Relaxed structures: Fe2AsI

Sheets with different numbers of (001) layers were taken from layered Fe2AsI, stacked as in the bulk. Each sheet stands free in vacuum, and its atoms and in-plane lattice relaxed.

Fe2AsI (P4mm), spin-polarized, relaxed in PBE+D3(BJ) (GPAW) (doubtful):
{"group": "P4mm", "cell": {"a": 3.584, "c": 6.06}, "sites": [["As", "1b", 0.5, 0.5, 0.2823], ["Fe", "2c", 0, 0.5, 0.0152], ["I", "1a", 0, 0, 0.6872]]}

A sheet of Fe2AsI (P4mm), 1 layer, spin-polarized, relaxed in PBE+D3(BJ) (GPAW):
4
Lattice="3.5838 0 0 0 3.5838 0 0 0 16.5741" pbc="T T F"
I 0 0 6.42
Fe 1.792 0 8.481
Fe 0 1.792 8.481
As 1.792 1.792 10.118

A sheet of Fe2AsI (P4mm), 2 layers, spin-polarized, relaxed in PBE+D3(BJ) (GPAW) (doubtful):
8
Lattice="3.5814 0 0 0 3.5814 0 0 0 22.5954" pbc="T T F"
I 0 0 6.366
Fe 1.791 0 8.415
Fe 0 1.791 8.415
As 1.791 1.791 10.051
I 0 0 12.541
Fe 1.791 0 14.553
Fe 0 1.791 14.553
As 1.791 1.791 16.188

A sheet of Fe2AsI (P4mm), 4 layers, spin-polarized, relaxed in PBE+D3(BJ) (GPAW) (doubtful):
16
Lattice="3.5829 0 0 0 3.5829 0 0 0 34.6378" pbc="T T F"
I 0 0 6.337
Fe 1.791 0 8.384
Fe 0 1.791 8.384
As 1.791 1.791 10.018
I 0 0 12.491
Fe 1.791 0 14.475
Fe 0 1.791 14.475
As 1.791 1.791 16.095
I 0 0 18.547
Fe 1.791 0 20.532
Fe 0 1.791 20.532
As 1.791 1.791 22.151
I 0 0 24.607
Fe 1.791 0 26.617
Fe 0 1.791 26.617
As 1.791 1.791 28.248
